Relaxed structures: SbGe2BiSe5

In SbGe2BiSe5, every Sb atom was replaced by Ga, As or In. Each began in the structure of SbGe2BiSe5, and the atoms and the lattice relaxed within its symmetry.

AsGe2BiSe5 (P3m1), held on the lattice of SbGe2BiSe5, relaxed in rev-vdW-DF2 (VASP):
{"group": "P3m1", "cell": {"a": 4.011, "c": 16.749}, "sites": [["As", "1b", "1/3", "2/3", 0.1175], ["Bi", "1c", "2/3", "1/3", 0.896], ["Ge", "1a", 0, 0, 0.3318], ["Ge", "1a", 0, 0, 0.6567], ["Se", "1a", 0, 0, 0.0156], ["Se", "1b", "1/3", "2/3", 0.409], ["Se", "1b", "1/3", "2/3", 0.7945], ["Se", "1c", "2/3", "1/3", 0.1995], ["Se", "1c", "2/3", "1/3", 0.5793]]}
